Computed properties of Ni2AuIn2 (P3m1)

The starting structure is that of Ni2In3 (P-3m1), with 1/3 of the In replaced by Au in one ordered arrangement.

We optimised the atoms and lattice with plane-wave PBEsol, keeping the symmetry. For comparison we relaxed it with the machine-learned potential MACE-MPA-0.

Computing times, on virtual CPUs of a shared Intel Xeon (Granite Rapids) server
Method | k-points | One run
PBEsol | 10×10×7 | 80 s on 2 CPUs
r2SCAN | 10×10×7 | 2.7 min on 1 CPU
MACE-MPA-0 | n/a | under 1 s on 1 CPU
One run is the wall time to compute the 5-atom cell from scratch, at fixed geometry with those k-points, plus any analysis of its bands, orbitals and charges, which differs between methods.

The density of states is a broadened average over interpolated bands, and can be 20% or more from the value at the Fermi level itself. The properties listed below are for a state with no moment on Ni.

Trigonal, P3m1 (No. 156), with a = 4.281 Å, c = 5.223 Å
Ni 1c (2/3, 1/3, 0.881), 1b (1/3, 2/3, 0.140)
In 1c (2/3, 1/3, 0.376), 1a (0, 0, 0.961)
Au 1b (1/3, 2/3, 0.642)

Property | PBEsol | MACE-MPA-0
Formation energy (eV/atom) | −0.168 | −0.164
Volume per atom (Å³) | 16.58 | 17.50
Bulk modulus (GPa) | 128 | 102
Density of states at E_F (states/eV per atom) | 0.52 | n/a
Shear modulus (GPa) | 44 | 38
Highest phonon at Γ (cm⁻¹) | 236 | 204

It has no band gap in PBEsol.

At 0 K, PBEsol finds no imaginary vibration at the zone centre.